Relaxed structures: LaCr2Si2C

A uniaxial stress strained LaCr2Si2C along [001]. Positive strain is tensile. The atoms and the rest of the lattice relaxed, so that the only stress is the imposed one.

LaCr2Si2C (P4/mmm), relaxed in LDA (VASP):
{"group": "P4/mmm", "cell": {"a": 3.943, "c": 5.355}, "sites": [["C", "1b", 0, 0, 0.5], ["Cr", "2e", 0, 0.5, 0.5], ["La", "1a", 0, 0, 0], ["Si", "2h", 0.5, 0.5, 0.2391]]}

LaCr2Si2C (P4/mmm), relaxed in r2SCAN+rVV10 (our DFT code):
{"group": "P4/mmm", "cell": {"a": 3.993, "c": 5.418}, "sites": [["C", "1b", 0, 0, 0.5], ["Cr", "2e", 0, 0.5, 0.5], ["La", "1a", 0, 0, 0], ["Si", "2h", 0.5, 0.5, 0.2393]]}

LaCr2Si2C (P4/mmm), relaxed in rMS-RPBEl (VASP):
{"group": "P4/mmm", "cell": {"a": 4.001, "c": 5.413}, "sites": [["C", "1b", 0, 0, 0.5], ["Cr", "2e", 0, 0.5, 0.5], ["La", "1a", 0, 0, 0], ["Si", "2h", 0.5, 0.5, 0.2357]]}

LaCr2Si2C (P4/mmm), -1% uniaxial strain along [001], relaxed in r2SCAN (our DFT code):
{"group": "P4/mmm", "cell": {"a": 4.007, "c": 5.379}, "sites": [["C", "1b", 0, 0, 0.5], ["Cr", "2e", 0, 0.5, 0.5], ["La", "1a", 0, 0, 0], ["Si", "2h", 0.5, 0.5, 0.2391]]}

LaCr2Si2C (P4/mmm), -1% uniaxial strain along [001], relaxed in PBEsol (our DFT code):
{"group": "P4/mmm", "cell": {"a": 3.974, "c": 5.33}, "sites": [["C", "1b", 0, 0, 0.5], ["Cr", "2e", 0, 0.5, 0.5], ["La", "1a", 0, 0, 0], ["Si", "2h", 0.5, 0.5, 0.2375]]}

LaCr2Si2C (P4/mmm), -1% uniaxial strain along [001], relaxed in LDA (VASP):
{"group": "P4/mmm", "cell": {"a": 3.95, "c": 5.302}, "sites": [["C", "1b", 0, 0, 0.5], ["Cr", "2e", 0, 0.5, 0.5], ["La", "1a", 0, 0, 0], ["Si", "2h", 0.5, 0.5, 0.2384]]}

LaCr2Si2C (P4/mmm), -1% uniaxial strain along [001], relaxed in r2SCAN+rVV10 (our DFT code):
{"group": "P4/mmm", "cell": {"a": 3.999, "c": 5.363}, "sites": [["C", "1b", 0, 0, 0.5], ["Cr", "2e", 0, 0.5, 0.5], ["La", "1a", 0, 0, 0], ["Si", "2h", 0.5, 0.5, 0.2384]]}

LaCr2Si2C (P4/mmm), -1% uniaxial strain along [001], relaxed in rMS-RPBEl (VASP):
{"group": "P4/mmm", "cell": {"a": 4.007, "c": 5.359}, "sites": [["C", "1b", 0, 0, 0.5], ["Cr", "2e", 0, 0.5, 0.5], ["La", "1a", 0, 0, 0], ["Si", "2h", 0.5, 0.5, 0.2352]]}

LaCr2Si2C (P4/mmm), -1% uniaxial strain along [001], relaxed in HSE06 (our DFT code):
{"group": "P4/mmm", "cell": {"a": 3.975, "c": 5.362}, "sites": [["C", "1b", 0, 0, 0.5], ["Cr", "2e", 0, 0.5, 0.5], ["La", "1a", 0, 0, 0], ["Si", "2h", 0.5, 0.5, 0.2353]]}

LaCr2Si2C (P4/mmm), -0.5% uniaxial strain along [001], relaxed in r2SCAN (our DFT code):
{"group": "P4/mmm", "cell": {"a": 4.004, "c": 5.406}, "sites": [["C", "1b", 0, 0, 0.5], ["Cr", "2e", 0, 0.5, 0.5], ["La", "1a", 0, 0, 0], ["Si", "2h", 0.5, 0.5, 0.2395]]}

LaCr2Si2C (P4/mmm), -0.5% uniaxial strain along [001], relaxed in PBEsol (our DFT code):
{"group": "P4/mmm", "cell": {"a": 3.97, "c": 5.357}, "sites": [["C", "1b", 0, 0, 0.5], ["Cr", "2e", 0, 0.5, 0.5], ["La", "1a", 0, 0, 0], ["Si", "2h", 0.5, 0.5, 0.2378]]}

LaCr2Si2C (P4/mmm), -0.5% uniaxial strain along [001], relaxed in LDA (VASP):
{"group": "P4/mmm", "cell": {"a": 3.946, "c": 5.328}, "sites": [["C", "1b", 0, 0, 0.5], ["Cr", "2e", 0, 0.5, 0.5], ["La", "1a", 0, 0, 0], ["Si", "2h", 0.5, 0.5, 0.2388]]}

LaCr2Si2C (P4/mmm), -0.5% uniaxial strain along [001], relaxed in r2SCAN+rVV10 (our DFT code):
{"group": "P4/mmm", "cell": {"a": 3.996, "c": 5.391}, "sites": [["C", "1b", 0, 0, 0.5], ["Cr", "2e", 0, 0.5, 0.5], ["La", "1a", 0, 0, 0], ["Si", "2h", 0.5, 0.5, 0.2389]]}

LaCr2Si2C (P4/mmm), -0.5% uniaxial strain along [001], relaxed in rMS-RPBEl (VASP):
{"group": "P4/mmm", "cell": {"a": 4.004, "c": 5.386}, "sites": [["C", "1b", 0, 0, 0.5], ["Cr", "2e", 0, 0.5, 0.5], ["La", "1a", 0, 0, 0], ["Si", "2h", 0.5, 0.5, 0.2354]]}

LaCr2Si2C (P4/mmm), -0.5% uniaxial strain along [001], relaxed in HSE06 (our DFT code):
{"group": "P4/mmm", "cell": {"a": 3.972, "c": 5.389}, "sites": [["C", "1b", 0, 0, 0.5], ["Cr", "2e", 0, 0.5, 0.5], ["La", "1a", 0, 0, 0], ["Si", "2h", 0.5, 0.5, 0.2355]]}

LaCr2Si2C (P4/mmm), +0.5% uniaxial strain along [001], relaxed in r2SCAN (our DFT code):
{"group": "P4/mmm", "cell": {"a": 3.998, "c": 5.461}, "sites": [["C", "1b", 0, 0, 0.5], ["Cr", "2e", 0, 0.5, 0.5], ["La", "1a", 0, 0, 0], ["Si", "2h", 0.5, 0.5, 0.2406]]}

LaCr2Si2C (P4/mmm), +0.5% uniaxial strain along [001], relaxed in PBEsol (our DFT code):
{"group": "P4/mmm", "cell": {"a": 3.963, "c": 5.411}, "sites": [["C", "1b", 0, 0, 0.5], ["Cr", "2e", 0, 0.5, 0.5], ["La", "1a", 0, 0, 0], ["Si", "2h", 0.5, 0.5, 0.2385]]}

LaCr2Si2C (P4/mmm), +0.5% uniaxial strain along [001], relaxed in LDA (VASP):
{"group": "P4/mmm", "cell": {"a": 3.94, "c": 5.382}, "sites": [["C", "1b", 0, 0, 0.5], ["Cr", "2e", 0, 0.5, 0.5], ["La", "1a", 0, 0, 0], ["Si", "2h", 0.5, 0.5, 0.2396]]}

LaCr2Si2C (P4/mmm), +0.5% uniaxial strain along [001], relaxed in r2SCAN+rVV10 (our DFT code):
{"group": "P4/mmm", "cell": {"a": 3.989, "c": 5.445}, "sites": [["C", "1b", 0, 0, 0.5], ["Cr", "2e", 0, 0.5, 0.5], ["La", "1a", 0, 0, 0], ["Si", "2h", 0.5, 0.5, 0.2399]]}

LaCr2Si2C (P4/mmm), +0.5% uniaxial strain along [001], relaxed in rMS-RPBEl (VASP):
{"group": "P4/mmm", "cell": {"a": 3.998, "c": 5.44}, "sites": [["C", "1b", 0, 0, 0.5], ["Cr", "2e", 0, 0.5, 0.5], ["La", "1a", 0, 0, 0], ["Si", "2h", 0.5, 0.5, 0.2361]]}

LaCr2Si2C (P4/mmm), +0.5% uniaxial strain along [001], relaxed in HSE06 (our DFT code):
{"group": "P4/mmm", "cell": {"a": 3.967, "c": 5.443}, "sites": [["C", "1b", 0, 0, 0.5], ["Cr", "2e", 0, 0.5, 0.5], ["La", "1a", 0, 0, 0], ["Si", "2h", 0.5, 0.5, 0.2361]]}

LaCr2Si2C (P4/mmm), +1% uniaxial strain along [001], relaxed in r2SCAN (our DFT code):
{"group": "P4/mmm", "cell": {"a": 3.995, "c": 5.488}, "sites": [["C", "1b", 0, 0, 0.5], ["Cr", "2e", 0, 0.5, 0.5], ["La", "1a", 0, 0, 0], ["Si", "2h", 0.5, 0.5, 0.2413]]}

LaCr2Si2C (P4/mmm), +1% uniaxial strain along [001], relaxed in PBEsol (our DFT code):
{"group": "P4/mmm", "cell": {"a": 3.96, "c": 5.438}, "sites": [["C", "1b", 0, 0, 0.5], ["Cr", "2e", 0, 0.5, 0.5], ["La", "1a", 0, 0, 0], ["Si", "2h", 0.5, 0.5, 0.2389]]}

LaCr2Si2C (P4/mmm), +1% uniaxial strain along [001], relaxed in LDA (VASP):
{"group": "P4/mmm", "cell": {"a": 3.936, "c": 5.409}, "sites": [["C", "1b", 0, 0, 0.5], ["Cr", "2e", 0, 0.5, 0.5], ["La", "1a", 0, 0, 0], ["Si", "2h", 0.5, 0.5, 0.24]]}

LaCr2Si2C (P4/mmm), +1% uniaxial strain along [001], relaxed in r2SCAN+rVV10 (our DFT code):
{"group": "P4/mmm", "cell": {"a": 3.986, "c": 5.472}, "sites": [["C", "1b", 0, 0, 0.5], ["Cr", "2e", 0, 0.5, 0.5], ["La", "1a", 0, 0, 0], ["Si", "2h", 0.5, 0.5, 0.2405]]}

LaCr2Si2C (P4/mmm), +1% uniaxial strain along [001], relaxed in rMS-RPBEl (VASP):
{"group": "P4/mmm", "cell": {"a": 3.995, "c": 5.467}, "sites": [["C", "1b", 0, 0, 0.5], ["Cr", "2e", 0, 0.5, 0.5], ["La", "1a", 0, 0, 0], ["Si", "2h", 0.5, 0.5, 0.2365]]}

LaCr2Si2C (P4/mmm), +1% uniaxial strain along [001], relaxed in HSE06 (our DFT code):
{"group": "P4/mmm", "cell": {"a": 3.964, "c": 5.47}, "sites": [["C", "1b", 0, 0, 0.5], ["Cr", "2e", 0, 0.5, 0.5], ["La", "1a", 0, 0, 0], ["Si", "2h", 0.5, 0.5, 0.2364]]}

LaCr2Si2C (P4/mmm), +1% uniaxial strain along [001], other dimensions held, relaxed in r2SCAN (our DFT code):
{"group": "P4/mmm", "cell": {"a": 4.001, "c": 5.488}, "sites": [["C", "1b", 0, 0, 0.5], ["Cr", "2e", 0, 0.5, 0.5], ["La", "1a", 0, 0, 0], ["Si", "2h", 0.5, 0.5, 0.2414]]}

LaCr2Si2C (P4/mmm), +1% uniaxial strain along [001], other dimensions held, relaxed in PBEsol (our DFT code):
{"group": "P4/mmm", "cell": {"a": 3.967, "c": 5.438}, "sites": [["C", "1b", 0, 0, 0.5], ["Cr", "2e", 0, 0.5, 0.5], ["La", "1a", 0, 0, 0], ["Si", "2h", 0.5, 0.5, 0.2391]]}

LaCr2Si2C (P4/mmm), +1% uniaxial strain along [001], other dimensions held, relaxed in LDA (VASP):
{"group": "P4/mmm", "cell": {"a": 3.943, "c": 5.409}, "sites": [["C", "1b", 0, 0, 0.5], ["Cr", "2e", 0, 0.5, 0.5], ["La", "1a", 0, 0, 0], ["Si", "2h", 0.5, 0.5, 0.2402]]}

LaCr2Si2C (P4/mmm), +1% uniaxial strain along [001], other dimensions held, relaxed in r2SCAN+rVV10 (our DFT code):
{"group": "P4/mmm", "cell": {"a": 3.993, "c": 5.472}, "sites": [["C", "1b", 0, 0, 0.5], ["Cr", "2e", 0, 0.5, 0.5], ["La", "1a", 0, 0, 0], ["Si", "2h", 0.5, 0.5, 0.2406]]}

LaCr2Si2C (P4/mmm), +1% uniaxial strain along [001], other dimensions held, relaxed in rMS-RPBEl (VASP):
{"group": "P4/mmm", "cell": {"a": 4.001, "c": 5.467}, "sites": [["C", "1b", 0, 0, 0.5], ["Cr", "2e", 0, 0.5, 0.5], ["La", "1a", 0, 0, 0], ["Si", "2h", 0.5, 0.5, 0.2366]]}

LaCr2Si2C (P4/mmm), +1% uniaxial strain along [001], other dimensions held, relaxed in HSE06 (our DFT code):
{"group": "P4/mmm", "cell": {"a": 3.97, "c": 5.47}, "sites": [["C", "1b", 0, 0, 0.5], ["Cr", "2e", 0, 0.5, 0.5], ["La", "1a", 0, 0, 0], ["Si", "2h", 0.5, 0.5, 0.2365]]}
